Relaxed structures: RbScFeCl6

One point defect at a time was put into RbScFeCl6: Sc interstitial; Rb interstitial; H interstitial. The perfect cell has 27 atoms. Its lattice was held, and the atoms relaxed.

RbScFeCl6 (P312), spin-polarized, relaxed in r2SCAN (VASP):
{"group": "P312", "cell": {"a": 6.462, "c": 7.353}, "sites": [["Cl", "6l", 0.0022, 0.3711, 0.6926], ["Fe", "1d", "1/3", "2/3", 0.5], ["Rb", "1a", 0, 0, 0], ["Sc", "1f", "2/3", "1/3", 0.5]]}

RbScFeCl6 (P312), spin-polarized, relaxed in PBEsol (GPAW):
{"group": "P312", "cell": {"a": 6.376, "c": 7.289}, "sites": [["Cl", "6l", 0.0038, 0.3734, 0.6938], ["Fe", "1d", "1/3", "2/3", 0.5], ["Rb", "1a", 0, 0, 0], ["Sc", "1f", "2/3", "1/3", 0.5]]}

RbScFeCl6 (P312), spin-polarized, relaxed in vdW-DF (SIESTA) (doubtful: it relaxed to a cell whose proportions differ from the given one's by over 8%):
{"group": "P312", "cell": {"a": 6.679, "c": 6.649}, "sites": [["Cl", "6l", 0.0004, 0.393, 0.7206], ["Fe", "1d", "1/3", "2/3", 0.5], ["Rb", "1a", 0, 0, 0], ["Sc", "1f", "2/3", "1/3", 0.5]]}

A neutral Rb interstitial in RbScFeCl6 (P312), 27-atom cell, spin-polarized, relaxed in r2SCAN (VASP):
{"group": "R32", "cell": {"a": 11.192, "c": 22.058}, "sites": [["Cl", "18f", 0.074, 0.8696, 0.9332], ["Cl", "18f", 0.0826, 0.8682, 0.2625], ["Cl", "18f", 0.1048, 0.8931, 0.6098], ["Fe", "9d", 0, 0.6665, 0], ["Rb", "3b", 0, 0, 0.5], ["Rb", "9e", 0, 0.3634, 0.5], ["Sc", "3a", 0, 0, 0], ["Sc", "6c", 0, 0, 0.3231]]}

A neutral Rb interstitial in RbScFeCl6 (P312), 27-atom cell, spin-polarized, relaxed in PBEsol (GPAW):
{"group": "R32", "cell": {"a": 11.044, "c": 21.867}, "sites": [["Cl", "18f", 0.071, 0.866, 0.9331], ["Cl", "18f", 0.0835, 0.8677, 0.2626], ["Cl", "18f", 0.1043, 0.8913, 0.6094], ["Fe", "9d", 0, 0.6636, 0], ["Rb", "3b", 0, 0, 0.5], ["Rb", "9e", 0, 0.3658, 0.5], ["Sc", "3a", 0, 0, 0], ["Sc", "6c", 0, 0, 0.324]]}
